Relaxed structures: SrFeGa4

In SrFeGa4, one Ga atom in 16 (4-fold site) was replaced by Zn or In. All runs used one cell of 24 atoms, in which the atoms and the lattice relaxed.

SrFeGa4 (Pmma), spin-polarized, relaxed in HSE06 (doubtful):
{"group": "Pmma", "cell": {"a": 7.885, "b": 4.046, "c": 7.471}, "sites": [["Fe", "2e", 0.25, 0, 0.8256], ["Ga", "2a", 0, 0, 0], ["Ga", "2f", 0.25, 0.5, 0.0527], ["Ga", "4j", 0.0713, 0.5, 0.7139], ["Sr", "2e", 0.25, 0, 0.3873]]}

In substituting for Ga (4-fold site) in SrFeGa4 (Pmma), 1 in 16, spin-polarized, relaxed in r2SCAN:
{"group": "C2/m", "cell": {"a": 14.924, "b": 7.95, "c": 10.699, "beta": 132.58}, "sites": [["Fe", "4i", 0.2082, 0.5, 0.2459], ["Fe", "4i", 0.2254, 0, 0.2587], ["Ga", "2b", 0, 0.5, 0], ["Ga", "4i", 0.2463, 0, 0.4974], ["Ga", "8j", 0.1042, 0.2532, 0.2594], ["Ga", "8j", 0.1432, 0.2456, 0.5689], ["Ga", "8j", 0.1846, 0.2532, 0.0761], ["In", "2a", 0, 0, 0], ["Sr", "4i", 0.0643, 0.5, 0.7449], ["Sr", "4i", 0.0706, 0, 0.751]]}

In substituting for Ga (4-fold site) in SrFeGa4 (Pmma), 1 in 16, spin-polarized, relaxed in PBEsol:
{"group": "C2/m", "cell": {"a": 14.466, "b": 7.949, "c": 10.464, "beta": 132.3}, "sites": [["Fe", "4i", 0.21, 0.5, 0.2446], ["Fe", "4i", 0.2271, 0, 0.2619], ["Ga", "2b", 0, 0.5, 0], ["Ga", "4i", 0.2479, 0, 0.5003], ["Ga", "8j", 0.1078, 0.2514, 0.2594], ["Ga", "8j", 0.1396, 0.2475, 0.5711], ["Ga", "8j", 0.1902, 0.2523, 0.0815], ["In", "2a", 0, 0, 0], ["Sr", "4i", 0.0633, 0.5, 0.7477], ["Sr", "4i", 0.0684, 0, 0.7497]]}

In substituting for Ga (4-fold site) in SrFeGa4 (Pmma), 1 in 16, spin-polarized, relaxed in HSE06 (doubtful):
{"group": "C2/m", "cell": {"a": 15.055, "b": 8.14, "c": 10.782, "beta": 132.27}, "sites": [["Fe", "4i", 0.2069, 0.5, 0.2435], ["Fe", "4i", 0.2289, 0, 0.2591], ["Ga", "2b", 0, 0.5, 0], ["Ga", "4i", 0.2441, 0, 0.4944], ["Ga", "8j", 0.1044, 0.2559, 0.2594], ["Ga", "8j", 0.1403, 0.2502, 0.5665], ["Ga", "8j", 0.1862, 0.2522, 0.0756], ["In", "2a", 0, 0, 0], ["Sr", "4i", 0.0665, 0.5, 0.75], ["Sr", "4i", 0.0689, 0, 0.7492]]}
